Relaxed structures: Be15FeCu16

A second Fe atom was put on Be sites at different distances from the first, in Fe-doped BeCu. All runs used one cell of 32 atoms, in which the atoms and the lattice relaxed.

Be15FeCu16 (Fm-3m), spin-polarized, relaxed in r2SCAN (our DFT code):
{"group": "Fm-3m", "cell": {"a": 10.766}, "sites": [["Be", "4b", 0, 0, 0.5], ["Be", "8c", 0.25, 0.25, 0.25], ["Be", "24d", 0, 0.25, 0.25], ["Be", "24e", 0, 0, 0.2491], ["Cu", "32f", 0.1246, 0.1246, 0.3754], ["Cu", "32f", 0.1288, 0.1288, 0.1288], ["Fe", "4a", 0, 0, 0]]}

Be15FeCu16 (Fm-3m), spin-polarized, relaxed in PBEsol (our DFT code):
{"group": "Fm-3m", "cell": {"a": 10.708}, "sites": [["Be", "4b", 0, 0, 0.5], ["Be", "8c", 0.25, 0.25, 0.25], ["Be", "24d", 0, 0.25, 0.25], ["Be", "24e", 0, 0, 0.2453], ["Cu", "32f", 0.1239, 0.1239, 0.3761], ["Cu", "32f", 0.1288, 0.1288, 0.1288], ["Fe", "4a", 0, 0, 0]]}

Be15FeCu16 (Fm-3m), spin-polarized, relaxed in SOGGA (VASP):
{"group": "Fm-3m", "cell": {"a": 10.696}, "sites": [["Be", "4b", 0, 0, 0.5], ["Be", "8c", 0.25, 0.25, 0.25], ["Be", "24d", 0, 0.25, 0.25], ["Be", "24e", 0, 0, 0.2454], ["Cu", "32f", 0.124, 0.124, 0.376], ["Cu", "32f", 0.1287, 0.1287, 0.1287], ["Fe", "4a", 0, 0, 0]]}

Be7FeCu8 (I4/mmm), close pair, spin-polarized, relaxed in r2SCAN (our DFT code):
{"group": "I4/mmm", "cell": {"a": 7.696, "c": 10.707}, "sites": [["Be", "4e", 0, 0, 0.3739], ["Be", "8g", 0, 0.5, 0.1337], ["Be", "16m", 0.2477, 0.2477, 0.1248], ["Cu", "8i", 0, 0.279, 0], ["Cu", "8j", 0, 0.2467, 0.5], ["Cu", "16n", 0, 0.2516, 0.2527], ["Fe", "4e", 0, 0, 0.1115]]}

Be7FeCu8 (I4/mmm), close pair, spin-polarized, relaxed in PBEsol (our DFT code):
{"group": "I4/mmm", "cell": {"a": 7.635, "c": 10.684}, "sites": [["Be", "4e", 0, 0, 0.3737], ["Be", "8g", 0, 0.5, 0.1345], ["Be", "16m", 0.2456, 0.2456, 0.1243], ["Cu", "8i", 0, 0.2796, 0], ["Cu", "8j", 0, 0.2459, 0.5], ["Cu", "16n", 0, 0.2495, 0.2528], ["Fe", "4e", 0, 0, 0.1092]]}

Be7FeCu8 (I4/mmm), close pair, spin-polarized, relaxed in SOGGA (VASP):
{"group": "I4/mmm", "cell": {"a": 7.626, "c": 10.671}, "sites": [["Be", "4e", 0, 0, 0.3736], ["Be", "8g", 0, 0.5, 0.134], ["Be", "16m", 0.2456, 0.2456, 0.1244], ["Cu", "8i", 0, 0.2786, 0], ["Cu", "8j", 0, 0.2462, 0.5], ["Cu", "16n", 0, 0.2497, 0.2529], ["Fe", "4e", 0, 0, 0.1097]]}

Be7FeCu8 (Cmmm), middle pair, spin-polarized, relaxed in r2SCAN (our DFT code):
{"group": "Cmmm", "cell": {"a": 7.613, "b": 10.994, "c": 3.796}, "sites": [["Be", "2d", 0, 0, 0.5], ["Be", "4e", 0.25, 0.25, 0], ["Be", "4g", 0.2476, 0.5, 0], ["Be", "4j", 0, 0.2496, 0.5], ["Cu", "4i", 0, 0.1236, 0], ["Cu", "4i", 0, 0.3651, 0], ["Cu", "8q", 0.2432, 0.1289, 0.5], ["Fe", "2c", 0, 0.5, 0.5]]}

Be7FeCu8 (Cmmm), middle pair, spin-polarized, relaxed in PBEsol (our DFT code):
{"group": "Cmmm", "cell": {"a": 7.588, "b": 10.894, "c": 3.774}, "sites": [["Be", "2d", 0, 0, 0.5], ["Be", "4e", 0.25, 0.25, 0], ["Be", "4g", 0.2397, 0.5, 0], ["Be", "4j", 0, 0.2524, 0.5], ["Cu", "4i", 0, 0.1226, 0], ["Cu", "4i", 0, 0.3648, 0], ["Cu", "8q", 0.2412, 0.1276, 0.5], ["Fe", "2c", 0, 0.5, 0.5]]}

Be7FeCu8 (Cmmm), middle pair, spin-polarized, relaxed in SOGGA (VASP):
{"group": "Cmmm", "cell": {"a": 7.582, "b": 10.868, "c": 3.772}, "sites": [["Be", "2d", 0, 0, 0.5], ["Be", "4e", 0.25, 0.25, 0], ["Be", "4g", 0.24, 0.5, 0], ["Be", "4j", 0, 0.2526, 0.5], ["Cu", "4i", 0, 0.1227, 0], ["Cu", "4i", 0, 0.3651, 0], ["Cu", "8q", 0.2412, 0.1276, 0.5], ["Fe", "2c", 0, 0.5, 0.5]]}

Be7FeCu8 (Fd-3m), far pair, spin-polarized, relaxed in r2SCAN (our DFT code):
{"group": "Fd-3m", "origin": 2, "cell": {"a": 10.84}, "sites": [["Be", "8b", 0.125, 0.125, 0.625], ["Be", "48f", 0.1234, 0.375, 0.375], ["Cu", "16c", 0, 0, 0], ["Cu", "16d", 0, 0, 0.5], ["Cu", "32e", 0.0045, 0.0045, 0.7455], ["Fe", "8a", 0.125, 0.125, 0.125]]}

Be7FeCu8 (Fd-3m), far pair, spin-polarized, relaxed in PBEsol (our DFT code):
{"group": "Fd-3m", "origin": 2, "cell": {"a": 10.768}, "sites": [["Be", "8b", 0.125, 0.125, 0.625], ["Be", "48f", 0.1195, 0.375, 0.375], ["Cu", "16c", 0, 0, 0], ["Cu", "16d", 0, 0, 0.5], ["Cu", "32e", 0.0054, 0.0054, 0.7446], ["Fe", "8a", 0.125, 0.125, 0.125]]}

Be7FeCu8 (Fd-3m), far pair, spin-polarized, relaxed in SOGGA (VASP):
{"group": "Fd-3m", "origin": 2, "cell": {"a": 10.755}, "sites": [["Be", "8b", 0.125, 0.125, 0.625], ["Be", "48f", 0.1199, 0.375, 0.375], ["Cu", "16c", 0, 0, 0], ["Cu", "16d", 0, 0, 0.5], ["Cu", "32e", 0.0052, 0.0052, 0.7448], ["Fe", "8a", 0.125, 0.125, 0.125]]}
